Relaxed structures: Cs2KMoBr6

In Cs2KMoBr6, a fraction x of the Br atoms was replaced by F. Every composition used one cell of 10 atoms with 6 of these sites, and the atoms and the lattice relaxed.

Cs2KMoBr6 (Fm-3m), spin-polarized, relaxed in BEEF-vdW (VASP):
{"group": "Fm-3m", "cell": {"a": 11.676}, "sites": [["Br", "24e", 0, 0, 0.274], ["Cs", "8c", 0.25, 0.25, 0.25], ["K", "4a", 0, 0, 0], ["Mo", "4b", 0, 0, 0.5]]}

Cs2KMoBr6 (Fm-3m), spin-polarized, relaxed in r2SCAN+D3(BJ)-ATM (our DFT code):
{"group": "Fm-3m", "cell": {"a": 11.332}, "sites": [["Br", "24e", 0, 0, 0.2709], ["Cs", "8c", 0.25, 0.25, 0.25], ["K", "4a", 0, 0, 0], ["Mo", "4b", 0, 0, 0.5]]}

Cs2KMoBr6 (Fm-3m), spin-polarized, relaxed in HSEsol (our DFT code):
{"group": "Fm-3m", "cell": {"a": 11.275}, "sites": [["Br", "24e", 0, 0, 0.2723], ["Cs", "8c", 0.25, 0.25, 0.25], ["K", "4a", 0, 0, 0], ["Mo", "4b", 0, 0, 0.5]]}

Cs2KMoBr4F2 (I4/mmm), spin-polarized, relaxed in PBEsol (our DFT code):
{"group": "I4/mmm", "cell": {"a": 8.161, "c": 9.104}, "sites": [["Br", "8h", 0.2246, 0.2246, 0.5], ["Cs", "4d", 0, 0.5, 0.25], ["F", "4e", 0, 0, 0.2786], ["K", "2a", 0, 0, 0], ["Mo", "2b", 0, 0, 0.5]]}

Cs2KMoBr4F2 (I4/mmm), spin-polarized, relaxed in r2SCAN (our DFT code):
{"group": "I4/mmm", "cell": {"a": 8.274, "c": 9.178}, "sites": [["Br", "8h", 0.225, 0.225, 0.5], ["Cs", "4d", 0, 0.5, 0.25], ["F", "4e", 0, 0, 0.2793], ["K", "2a", 0, 0, 0], ["Mo", "2b", 0, 0, 0.5]]}

Cs2KMoBr4F2 (I4/mmm), spin-polarized, relaxed in HSEsol (our DFT code):
{"group": "I4/mmm", "cell": {"a": 8.185, "c": 9.071}, "sites": [["Br", "8h", 0.2244, 0.2244, 0.5], ["Cs", "4d", 0, 0.5, 0.25], ["F", "4e", 0, 0, 0.2792], ["K", "2a", 0, 0, 0], ["Mo", "2b", 0, 0, 0.5]]}

Cs2KMoBr3F3 (Fmm2), spin-polarized, unstable to distortion according to a learned potential, relaxed in PBEsol (our DFT code):
{"group": "Fmm2", "cell": {"a": 9.193, "b": 11.369, "c": 10.624}, "sites": [["Br", "4a", 0, 0, 0.2698], ["Br", "8c", 0, 0.2277, 0.5076], ["Cs", "8b", 0.25, 0.25, 0.2502], ["F", "4a", 0, 0, 0.7069], ["F", "8d", 0.2208, 0, 0.5159], ["K", "4a", 0, 0, 0.9612], ["Mo", "4a", 0, 0, 0.5148]]}

Cs2KMoBr3F3 (Fmm2), spin-polarized, unstable to distortion according to a learned potential, relaxed in r2SCAN (our DFT code):
{"group": "Fmm2", "cell": {"a": 9.269, "b": 11.493, "c": 10.775}, "sites": [["Br", "4a", 0, 0, 0.2693], ["Br", "8c", 0, 0.2284, 0.5083], ["Cs", "8b", 0.25, 0.25, 0.2514], ["F", "4a", 0, 0, 0.7054], ["F", "8d", 0.2202, 0, 0.5152], ["K", "4a", 0, 0, 0.9603], ["Mo", "4a", 0, 0, 0.5151]]}

Cs2KMoBr3F3 (Fmm2), spin-polarized, unstable to distortion according to a learned potential, relaxed in BEEF-vdW (VASP):
{"group": "Fmm2", "cell": {"a": 9.518, "b": 11.731, "c": 10.972}, "sites": [["Br", "4a", 0, 0, 0.2717], ["Br", "8c", 0, 0.227, 0.5078], ["Cs", "8b", 0.25, 0.25, 0.2505], ["F", "4a", 0, 0, 0.7059], ["F", "8d", 0.218, 0, 0.5146], ["K", "4a", 0, 0, 0.9615], ["Mo", "4a", 0, 0, 0.5151]]}

Cs2KMoBr3F3 (Fmm2), spin-polarized, unstable to distortion according to a learned potential, relaxed in r2SCAN+D3(BJ)-ATM (our DFT code):
{"group": "Fmm2", "cell": {"a": 9.209, "b": 11.413, "c": 10.714}, "sites": [["Br", "4a", 0, 0, 0.2682], ["Br", "8c", 0, 0.2294, 0.5086], ["Cs", "8b", 0.25, 0.25, 0.252], ["F", "4a", 0, 0, 0.7063], ["F", "8d", 0.2214, 0, 0.5152], ["K", "4a", 0, 0, 0.9587], ["Mo", "4a", 0, 0, 0.515]]}

Cs2KMoBr3F3 (Fmm2), spin-polarized, unstable to distortion according to a learned potential, relaxed in HSEsol (our DFT code):
{"group": "Fmm2", "cell": {"a": 9.164, "b": 11.403, "c": 10.647}, "sites": [["Br", "4a", 0, 0, 0.2699], ["Br", "8c", 0, 0.2275, 0.508], ["Cs", "8b", 0.25, 0.25, 0.2509], ["F", "4a", 0, 0, 0.7055], ["F", "8d", 0.2202, 0, 0.5152], ["K", "4a", 0, 0, 0.9611], ["Mo", "4a", 0, 0, 0.5153]]}

Cs2KMoBrF5 (I4mm), spin-polarized, relaxed in PBEsol (our DFT code):
{"group": "I4mm", "cell": {"a": 6.607, "c": 10.679}, "sites": [["Br", "2a", 0, 0, 0.284], ["Cs", "4b", 0, 0.5, 0.198], ["F", "2a", 0, 0, 0.7174], ["F", "8c", 0.2199, 0.2199, 0.5276], ["K", "2a", 0, 0, 0.9671], ["Mo", "2a", 0, 0, 0.5251]]}

Cs2KMoBrF5 (I4mm), spin-polarized, relaxed in r2SCAN (our DFT code):
{"group": "I4mm", "cell": {"a": 6.679, "c": 10.626}, "sites": [["Br", "2a", 0, 0, 0.2792], ["Cs", "4b", 0, 0.5, 0.2027], ["F", "2a", 0, 0, 0.7182], ["F", "8c", 0.2188, 0.2188, 0.5263], ["K", "2a", 0, 0, 0.9678], ["Mo", "2a", 0, 0, 0.5242]]}

Cs2KMoBrF5 (I4mm), spin-polarized, relaxed in HSEsol (our DFT code):
{"group": "I4mm", "cell": {"a": 6.598, "c": 10.693}, "sites": [["Br", "2a", 0, 0, 0.2839], ["Cs", "4b", 0, 0.5, 0.1977], ["F", "2a", 0, 0, 0.7163], ["F", "8c", 0.2189, 0.2189, 0.528], ["K", "2a", 0, 0, 0.967], ["Mo", "2a", 0, 0, 0.5255]]}

Cs2KMoF6 (Fm-3m), spin-polarized, relaxed in BEEF-vdW (VASP):
{"group": "Fm-3m", "cell": {"a": 9.485}, "sites": [["Cs", "8c", 0.25, 0.25, 0.25], ["F", "24e", 0, 0, 0.2791], ["K", "4a", 0, 0, 0], ["Mo", "4b", 0, 0, 0.5]]}
